Relaxed structures: C2H2BClF3N

Hydrostatic pressure was applied to C2H2BClF3N. The atoms and the lattice relaxed at each pressure.

C2H2BClF3N (P-1), relaxed in r2SCAN+D3(BJ):
{"group": "P-1", "cell": {"a": 7.39, "b": 7.432, "c": 9.089, "alpha": 103.73, "beta": 90.34, "gamma": 90.47}, "sites": [["B", "2i", 0.1231, 0.705, 0.3875], ["B", "2i", 0.3872, 0.3019, 0.7832], ["C", "2i", 0.1389, 0.7322, 0.9711], ["C", "2i", 0.189, 0.2588, 0.446], ["C", "2i", 0.3041, 0.7111, 0.0498], ["C", "2i", 0.3575, 0.2344, 0.3651], ["Cl", "2i", 0.1815, 0.8726, 0.8411], ["Cl", "2i", 0.3141, 0.1748, 0.1667], ["F", "2i", 0.0909, 0.5582, 0.2645], ["F", "2i", 0.1394, 0.8702, 0.3453], ["F", "2i", 0.2408, 0.3113, 0.8772], ["F", "2i", 0.2647, 0.672, 0.4751], ["F", "2i", 0.3933, 0.138, 0.6745], ["F", "2i", 0.4004, 0.455, 0.7236], ["H", "2i", 0.0389, 0.7986, 0.0537], ["H", "2i", 0.0899, 0.597, 0.9082], ["H", "2i", 0.4333, 0.1237, 0.3961], ["H", "2i", 0.435, 0.3633, 0.393], ["N", "2i", 0.0558, 0.2783, 0.5106], ["N", "2i", 0.4355, 0.6964, 0.1125]]}

C2H2BClF3N (P-1), relaxed in rVV10:
{"group": "P-1", "cell": {"a": 7.382, "b": 7.445, "c": 9.122, "alpha": 104.11, "beta": 90.42, "gamma": 90.34}, "sites": [["B", "2i", 0.1222, 0.7053, 0.3899], ["B", "2i", 0.3877, 0.3008, 0.7836], ["C", "2i", 0.1356, 0.7337, 0.9698], ["C", "2i", 0.1923, 0.258, 0.444], ["C", "2i", 0.3014, 0.7132, 0.0495], ["C", "2i", 0.3615, 0.2334, 0.3628], ["Cl", "2i", 0.1793, 0.8751, 0.8392], ["Cl", "2i", 0.3164, 0.1726, 0.1624], ["F", "2i", 0.0922, 0.5542, 0.266], ["F", "2i", 0.1371, 0.8711, 0.3455], ["F", "2i", 0.2393, 0.3132, 0.8792], ["F", "2i", 0.2661, 0.6751, 0.4794], ["F", "2i", 0.3913, 0.1337, 0.6737], ["F", "2i", 0.4015, 0.4545, 0.7227], ["H", "2i", 0.0337, 0.801, 0.0517], ["H", "2i", 0.0868, 0.5978, 0.9054], ["H", "2i", 0.4388, 0.1219, 0.3926], ["H", "2i", 0.4396, 0.363, 0.3902], ["N", "2i", 0.0578, 0.2778, 0.5088], ["N", "2i", 0.434, 0.6981, 0.1125]]}

C2H2BClF3N (P-1), relaxed in r2SCAN+D3(BJ)-ATM:
{"group": "P-1", "cell": {"a": 7.412, "b": 7.451, "c": 9.106, "alpha": 103.72, "beta": 90.29, "gamma": 90.56}, "sites": [["B", "2i", 0.1229, 0.7048, 0.3874], ["B", "2i", 0.3874, 0.3016, 0.7834], ["C", "2i", 0.1399, 0.7319, 0.9715], ["C", "2i", 0.1887, 0.2588, 0.4464], ["C", "2i", 0.3047, 0.7114, 0.0501], ["C", "2i", 0.3567, 0.2345, 0.3657], ["Cl", "2i", 0.1822, 0.8723, 0.8419], ["Cl", "2i", 0.3134, 0.1754, 0.1676], ["F", "2i", 0.09, 0.5591, 0.2642], ["F", "2i", 0.1404, 0.8699, 0.3459], ["F", "2i", 0.2415, 0.3112, 0.8775], ["F", "2i", 0.2636, 0.6705, 0.4746], ["F", "2i", 0.3931, 0.1381, 0.6749], ["F", "2i", 0.4009, 0.4542, 0.7239], ["H", "2i", 0.04, 0.7976, 0.0539], ["H", "2i", 0.0914, 0.5969, 0.9087], ["H", "2i", 0.432, 0.1239, 0.3965], ["H", "2i", 0.4342, 0.3631, 0.3937], ["N", "2i", 0.0557, 0.2782, 0.5108], ["N", "2i", 0.4357, 0.6969, 0.1127]]}

C2H2BClF3N (P-1), relaxed in HSE06+D3(BJ):
{"group": "P-1", "cell": {"a": 7.5, "b": 7.61, "c": 9.251, "alpha": 103.42, "beta": 90.17, "gamma": 90.23}, "sites": [["B", "2i", 0.1156, 0.7047, 0.3909], ["B", "2i", 0.3959, 0.2989, 0.7871], ["C", "2i", 0.1389, 0.7264, 0.967], ["C", "2i", 0.1941, 0.2552, 0.4473], ["C", "2i", 0.3005, 0.7117, 0.0483], ["C", "2i", 0.3604, 0.2319, 0.3674], ["Cl", "2i", 0.1747, 0.8753, 0.8492], ["Cl", "2i", 0.3188, 0.1792, 0.1743], ["F", "2i", 0.0816, 0.5653, 0.2694], ["F", "2i", 0.1396, 0.866, 0.3516], ["F", "2i", 0.2495, 0.665, 0.4783], ["F", "2i", 0.2538, 0.3094, 0.8817], ["F", "2i", 0.3997, 0.1398, 0.6811], ["F", "2i", 0.4092, 0.4478, 0.7286], ["H", "2i", 0.0333, 0.778, 0.0461], ["H", "2i", 0.1025, 0.5937, 0.8998], ["H", "2i", 0.4345, 0.1224, 0.3968], ["H", "2i", 0.437, 0.357, 0.397], ["N", "2i", 0.0634, 0.2736, 0.5109], ["N", "2i", 0.4282, 0.7015, 0.1123]]}

C2H2BClF3N (P-1), at 0.5 GPa, relaxed in r2SCAN+D3(BJ):
{"group": "P-1", "cell": {"a": 7.312, "b": 7.338, "c": 9.008, "alpha": 104.11, "beta": 90.54, "gamma": 90.48}, "sites": [["B", "2i", 0.1251, 0.7069, 0.3873], ["B", "2i", 0.3839, 0.3003, 0.7806], ["C", "2i", 0.1375, 0.7342, 0.9716], ["C", "2i", 0.1878, 0.2608, 0.444], ["C", "2i", 0.3046, 0.712, 0.0506], ["C", "2i", 0.3579, 0.2375, 0.3629], ["Cl", "2i", 0.1821, 0.8701, 0.837], ["Cl", "2i", 0.3151, 0.1729, 0.1623], ["F", "2i", 0.0959, 0.5545, 0.2642], ["F", "2i", 0.1352, 0.8729, 0.3423], ["F", "2i", 0.2355, 0.3109, 0.8748], ["F", "2i", 0.2713, 0.6806, 0.4756], ["F", "2i", 0.3901, 0.133, 0.671], ["F", "2i", 0.3969, 0.4546, 0.7198], ["H", "2i", 0.0388, 0.806, 0.0552], ["H", "2i", 0.0848, 0.597, 0.9103], ["H", "2i", 0.434, 0.3698, 0.3905], ["H", "2i", 0.4367, 0.128, 0.3957], ["N", "2i", 0.0536, 0.2798, 0.5095], ["N", "2i", 0.4376, 0.6962, 0.1136]]}

C2H2BClF3N (P-1), at 0.5 GPa, relaxed in rVV10:
{"group": "P-1", "cell": {"a": 7.317, "b": 7.355, "c": 9.047, "alpha": 104.5, "beta": 90.58, "gamma": 90.3}, "sites": [["B", "2i", 0.1238, 0.7078, 0.3891], ["B", "2i", 0.3845, 0.2992, 0.7812], ["C", "2i", 0.1346, 0.7355, 0.9709], ["C", "2i", 0.1906, 0.2607, 0.4424], ["C", "2i", 0.3021, 0.7138, 0.0506], ["C", "2i", 0.3613, 0.2376, 0.361], ["Cl", "2i", 0.18, 0.8717, 0.8356], ["Cl", "2i", 0.3173, 0.1717, 0.1585], ["F", "2i", 0.0972, 0.5514, 0.265], ["F", "2i", 0.1315, 0.8744, 0.3421], ["F", "2i", 0.2346, 0.3125, 0.877], ["F", "2i", 0.2725, 0.6848, 0.4788], ["F", "2i", 0.3885, 0.129, 0.6702], ["F", "2i", 0.3975, 0.4543, 0.7194], ["H", "2i", 0.0345, 0.8086, 0.054], ["H", "2i", 0.0817, 0.5977, 0.9085], ["H", "2i", 0.4371, 0.3709, 0.3882], ["H", "2i", 0.4418, 0.1276, 0.3927], ["N", "2i", 0.0554, 0.2795, 0.5081], ["N", "2i", 0.4361, 0.6978, 0.1138]]}

C2H2BClF3N (P-1), at 0.5 GPa, relaxed in r2SCAN+D3(BJ)-ATM:
{"group": "P-1", "cell": {"a": 7.328, "b": 7.354, "c": 9.025, "alpha": 104.09, "beta": 90.51, "gamma": 90.57}, "sites": [["B", "2i", 0.125, 0.7066, 0.3873], ["B", "2i", 0.384, 0.3004, 0.7809], ["C", "2i", 0.1382, 0.7343, 0.972], ["C", "2i", 0.1875, 0.2607, 0.4442], ["C", "2i", 0.305, 0.7122, 0.0508], ["C", "2i", 0.3572, 0.2372, 0.3631], ["Cl", "2i", 0.1827, 0.8698, 0.8376], ["Cl", "2i", 0.3141, 0.1733, 0.1629], ["F", "2i", 0.095, 0.5551, 0.2642], ["F", "2i", 0.136, 0.8725, 0.3429], ["F", "2i", 0.2361, 0.3109, 0.875], ["F", "2i", 0.2704, 0.6793, 0.4753], ["F", "2i", 0.3899, 0.1336, 0.6715], ["F", "2i", 0.3975, 0.4543, 0.7204], ["H", "2i", 0.0399, 0.806, 0.0555], ["H", "2i", 0.0853, 0.5974, 0.911], ["H", "2i", 0.4337, 0.3689, 0.3908], ["H", "2i", 0.4353, 0.1274, 0.3956], ["N", "2i", 0.0536, 0.2797, 0.5096], ["N", "2i", 0.4377, 0.6965, 0.1136]]}

C2H2BClF3N (P-1), at 0.5 GPa, relaxed in HSE06+D3(BJ):
{"group": "P-1", "cell": {"a": 7.401, "b": 7.471, "c": 9.143, "alpha": 103.95, "beta": 90.57, "gamma": 90.23}, "sites": [["B", "2i", 0.1189, 0.7076, 0.3905], ["B", "2i", 0.3908, 0.2986, 0.7838], ["C", "2i", 0.1367, 0.7311, 0.9694], ["C", "2i", 0.1909, 0.2584, 0.4441], ["C", "2i", 0.3016, 0.713, 0.0497], ["C", "2i", 0.359, 0.2377, 0.3637], ["Cl", "2i", 0.1762, 0.8724, 0.8436], ["Cl", "2i", 0.3168, 0.1752, 0.1677], ["F", "2i", 0.0895, 0.5581, 0.2706], ["F", "2i", 0.1318, 0.8691, 0.345], ["F", "2i", 0.2461, 0.311, 0.8782], ["F", "2i", 0.2603, 0.6805, 0.4796], ["F", "2i", 0.3944, 0.135, 0.6765], ["F", "2i", 0.4046, 0.4494, 0.724], ["H", "2i", 0.0347, 0.7931, 0.051], ["H", "2i", 0.092, 0.5954, 0.9055], ["H", "2i", 0.4318, 0.3687, 0.3916], ["H", "2i", 0.4389, 0.1314, 0.3964], ["N", "2i", 0.0593, 0.2755, 0.509], ["N", "2i", 0.4319, 0.7004, 0.1133]]}

C2H2BClF3N (P-1), at 1 GPa, relaxed in r2SCAN+D3(BJ):
{"group": "P-1", "cell": {"a": 7.252, "b": 7.266, "c": 8.939, "alpha": 104.38, "beta": 90.57, "gamma": 90.47}, "sites": [["B", "2i", 0.1268, 0.7073, 0.3868], ["B", "2i", 0.3813, 0.3, 0.7791], ["C", "2i", 0.1369, 0.7363, 0.9719], ["C", "2i", 0.1872, 0.2618, 0.4426], ["C", "2i", 0.3055, 0.7131, 0.0509], ["C", "2i", 0.3584, 0.2372, 0.3609], ["Cl", "2i", 0.1826, 0.8686, 0.8336], ["Cl", "2i", 0.3151, 0.1719, 0.1586], ["F", "2i", 0.099, 0.5525, 0.2625], ["F", "2i", 0.1338, 0.8749, 0.3415], ["F", "2i", 0.2311, 0.3106, 0.8733], ["F", "2i", 0.2757, 0.6835, 0.4752], ["F", "2i", 0.3879, 0.1309, 0.668], ["F", "2i", 0.3943, 0.456, 0.7186], ["H", "2i", 0.0392, 0.8123, 0.0565], ["H", "2i", 0.0812, 0.5976, 0.9121], ["H", "2i", 0.4359, 0.3703, 0.3891], ["H", "2i", 0.437, 0.126, 0.3936], ["N", "2i", 0.0521, 0.2816, 0.5089], ["N", "2i", 0.4395, 0.6962, 0.114]]}

C2H2BClF3N (P-1), at 1 GPa, relaxed in rVV10:
{"group": "P-1", "cell": {"a": 7.265, "b": 7.285, "c": 8.982, "alpha": 104.59, "beta": 90.69, "gamma": 90.16}, "sites": [["B", "2i", 0.1251, 0.7085, 0.3884], ["B", "2i", 0.3824, 0.2998, 0.7797], ["C", "2i", 0.1336, 0.7368, 0.9711], ["C", "2i", 0.1896, 0.261, 0.441], ["C", "2i", 0.3026, 0.7138, 0.0508], ["C", "2i", 0.3611, 0.2368, 0.359], ["Cl", "2i", 0.1798, 0.8704, 0.8322], ["Cl", "2i", 0.3165, 0.1703, 0.1551], ["F", "2i", 0.1003, 0.5494, 0.2639], ["F", "2i", 0.129, 0.8761, 0.3402], ["F", "2i", 0.231, 0.3125, 0.8753], ["F", "2i", 0.2766, 0.6885, 0.4782], ["F", "2i", 0.3874, 0.128, 0.6676], ["F", "2i", 0.3944, 0.4565, 0.7177], ["H", "2i", 0.0344, 0.8136, 0.055], ["H", "2i", 0.0785, 0.5977, 0.9099], ["H", "2i", 0.438, 0.3708, 0.3865], ["H", "2i", 0.4417, 0.1252, 0.3907], ["N", "2i", 0.0538, 0.2808, 0.5076], ["N", "2i", 0.4376, 0.6965, 0.1141]]}

C2H2BClF3N (P-1), at 1 GPa, relaxed in r2SCAN+D3(BJ)-ATM:
{"group": "P-1", "cell": {"a": 7.265, "b": 7.278, "c": 8.955, "alpha": 104.33, "beta": 90.58, "gamma": 90.51}, "sites": [["B", "2i", 0.1265, 0.7072, 0.3868], ["B", "2i", 0.3816, 0.3001, 0.7795], ["C", "2i", 0.1371, 0.7362, 0.9722], ["C", "2i", 0.187, 0.2615, 0.4429], ["C", "2i", 0.3054, 0.7131, 0.051], ["C", "2i", 0.3579, 0.2371, 0.3613], ["Cl", "2i", 0.1827, 0.8686, 0.8342], ["Cl", "2i", 0.3147, 0.1723, 0.1594], ["F", "2i", 0.0982, 0.5528, 0.2629], ["F", "2i", 0.1342, 0.8745, 0.3415], ["F", "2i", 0.232, 0.3109, 0.8738], ["F", "2i", 0.2749, 0.6829, 0.4751], ["F", "2i", 0.3877, 0.1313, 0.6687], ["F", "2i", 0.3948, 0.4557, 0.7188], ["H", "2i", 0.0396, 0.812, 0.0566], ["H", "2i", 0.0814, 0.5979, 0.9125], ["H", "2i", 0.4355, 0.37, 0.3896], ["H", "2i", 0.4362, 0.1259, 0.3939], ["N", "2i", 0.0522, 0.2812, 0.509], ["N", "2i", 0.4393, 0.6964, 0.114]]}

C2H2BClF3N (P-1), at 1 GPa, relaxed in HSE06+D3(BJ):
{"group": "P-1", "cell": {"a": 7.325, "b": 7.382, "c": 9.056, "alpha": 104.12, "beta": 90.59, "gamma": 90.21}, "sites": [["B", "2i", 0.1216, 0.7075, 0.3901], ["B", "2i", 0.3878, 0.2991, 0.7824], ["C", "2i", 0.1358, 0.733, 0.9693], ["C", "2i", 0.1903, 0.2587, 0.4429], ["C", "2i", 0.3024, 0.7134, 0.0495], ["C", "2i", 0.36, 0.2363, 0.3617], ["Cl", "2i", 0.1767, 0.8722, 0.84], ["Cl", "2i", 0.3177, 0.174, 0.1639], ["F", "2i", 0.0932, 0.5559, 0.2686], ["F", "2i", 0.1329, 0.871, 0.3444], ["F", "2i", 0.241, 0.3109, 0.8769], ["F", "2i", 0.2654, 0.6813, 0.4795], ["F", "2i", 0.3922, 0.1336, 0.6735], ["F", "2i", 0.4013, 0.452, 0.7226], ["H", "2i", 0.0344, 0.799, 0.0522], ["H", "2i", 0.088, 0.5958, 0.9064], ["H", "2i", 0.4349, 0.3679, 0.3905], ["H", "2i", 0.4392, 0.1276, 0.3944], ["N", "2i", 0.0575, 0.277, 0.5085], ["N", "2i", 0.434, 0.6997, 0.1135]]}

C2H2BClF3N (P-1), at 1.5 GPa, relaxed in r2SCAN+D3(BJ):
{"group": "P-1", "cell": {"a": 7.198, "b": 7.201, "c": 8.889, "alpha": 104.54, "beta": 90.66, "gamma": 90.48}, "sites": [["B", "2i", 0.1277, 0.7081, 0.3861], ["B", "2i", 0.3791, 0.2999, 0.7779], ["C", "2i", 0.1359, 0.7382, 0.9725], ["C", "2i", 0.1864, 0.2624, 0.4414], ["C", "2i", 0.3056, 0.7137, 0.0515], ["C", "2i", 0.3587, 0.2374, 0.3594], ["Cl", "2i", 0.1832, 0.8671, 0.8309], ["Cl", "2i", 0.3157, 0.1716, 0.1559], ["F", "2i", 0.1011, 0.5503, 0.2617], ["F", "2i", 0.131, 0.8764, 0.3393], ["F", "2i", 0.2279, 0.3112, 0.8726], ["F", "2i", 0.2796, 0.6879, 0.4743], ["F", "2i", 0.385, 0.1288, 0.666], ["F", "2i", 0.3918, 0.4569, 0.7167], ["H", "2i", 0.0395, 0.8184, 0.0576], ["H", "2i", 0.077, 0.5987, 0.9142], ["H", "2i", 0.4369, 0.3718, 0.3883], ["H", "2i", 0.4376, 0.1252, 0.3924], ["N", "2i", 0.0507, 0.2826, 0.5084], ["N", "2i", 0.4406, 0.6959, 0.1149]]}

C2H2BClF3N (P-1), at 1.5 GPa, relaxed in rVV10:
{"group": "P-1", "cell": {"a": 7.222, "b": 7.225, "c": 8.927, "alpha": 104.89, "beta": 90.68, "gamma": 90.2}, "sites": [["B", "2i", 0.126, 0.7089, 0.3876], ["B", "2i", 0.3803, 0.2993, 0.779], ["C", "2i", 0.133, 0.7391, 0.9721], ["C", "2i", 0.1893, 0.2626, 0.4405], ["C", "2i", 0.303, 0.7151, 0.0515], ["C", "2i", 0.3618, 0.2376, 0.3584], ["Cl", "2i", 0.1805, 0.8683, 0.8295], ["Cl", "2i", 0.318, 0.17, 0.153], ["F", "2i", 0.1024, 0.5481, 0.2616], ["F", "2i", 0.1274, 0.8782, 0.34], ["F", "2i", 0.228, 0.3129, 0.8753], ["F", "2i", 0.2797, 0.6906, 0.4772], ["F", "2i", 0.3846, 0.1255, 0.6657], ["F", "2i", 0.3925, 0.457, 0.7167], ["H", "2i", 0.0353, 0.8204, 0.0569], ["H", "2i", 0.0746, 0.599, 0.9126], ["H", "2i", 0.4394, 0.3728, 0.3865], ["H", "2i", 0.4425, 0.1252, 0.3905], ["N", "2i", 0.0527, 0.283, 0.5076], ["N", "2i", 0.4389, 0.6969, 0.1146]]}

C2H2BClF3N (P-1), at 1.5 GPa, relaxed in r2SCAN+D3(BJ)-ATM:
{"group": "P-1", "cell": {"a": 7.212, "b": 7.213, "c": 8.902, "alpha": 104.52, "beta": 90.66, "gamma": 90.51}, "sites": [["B", "2i", 0.1275, 0.708, 0.3862], ["B", "2i", 0.3795, 0.2999, 0.7781], ["C", "2i", 0.1361, 0.738, 0.9727], ["C", "2i", 0.1863, 0.2623, 0.4416], ["C", "2i", 0.3056, 0.7137, 0.0516], ["C", "2i", 0.3583, 0.2374, 0.3598], ["Cl", "2i", 0.1832, 0.8671, 0.8314], ["Cl", "2i", 0.3152, 0.1718, 0.1565], ["F", "2i", 0.1006, 0.5507, 0.2619], ["F", "2i", 0.1316, 0.8761, 0.3398], ["F", "2i", 0.2287, 0.3111, 0.8727], ["F", "2i", 0.2788, 0.6871, 0.4744], ["F", "2i", 0.3853, 0.1291, 0.6665], ["F", "2i", 0.3924, 0.4566, 0.7171], ["H", "2i", 0.0398, 0.8178, 0.0577], ["H", "2i", 0.0775, 0.5987, 0.9144], ["H", "2i", 0.4364, 0.3715, 0.3885], ["H", "2i", 0.437, 0.1253, 0.3926], ["N", "2i", 0.0508, 0.2825, 0.5085], ["N", "2i", 0.4404, 0.6961, 0.1148]]}

C2H2BClF3N (P-1), at 1.5 GPa, relaxed in HSE06+D3(BJ):
{"group": "P-1", "cell": {"a": 7.262, "b": 7.297, "c": 8.99, "alpha": 104.34, "beta": 90.72, "gamma": 90.23}, "sites": [["B", "2i", 0.1228, 0.7089, 0.3889], ["B", "2i", 0.3848, 0.2992, 0.7806], ["C", "2i", 0.1347, 0.736, 0.9707], ["C", "2i", 0.1889, 0.2598, 0.4412], ["C", "2i", 0.3029, 0.7142, 0.0506], ["C", "2i", 0.3598, 0.2372, 0.3597], ["Cl", "2i", 0.1782, 0.8699, 0.8365], ["Cl", "2i", 0.3179, 0.1729, 0.1603], ["F", "2i", 0.0969, 0.5527, 0.2678], ["F", "2i", 0.1279, 0.873, 0.3407], ["F", "2i", 0.2369, 0.3123, 0.8757], ["F", "2i", 0.2708, 0.6889, 0.4784], ["F", "2i", 0.3886, 0.1309, 0.6711], ["F", "2i", 0.3982, 0.453, 0.7197], ["H", "2i", 0.0357, 0.8084, 0.0548], ["H", "2i", 0.082, 0.5975, 0.9104], ["H", "2i", 0.4349, 0.3706, 0.3888], ["H", "2i", 0.44, 0.128, 0.3931], ["N", "2i", 0.0556, 0.2787, 0.5079], ["N", "2i", 0.4356, 0.6989, 0.1146]]}
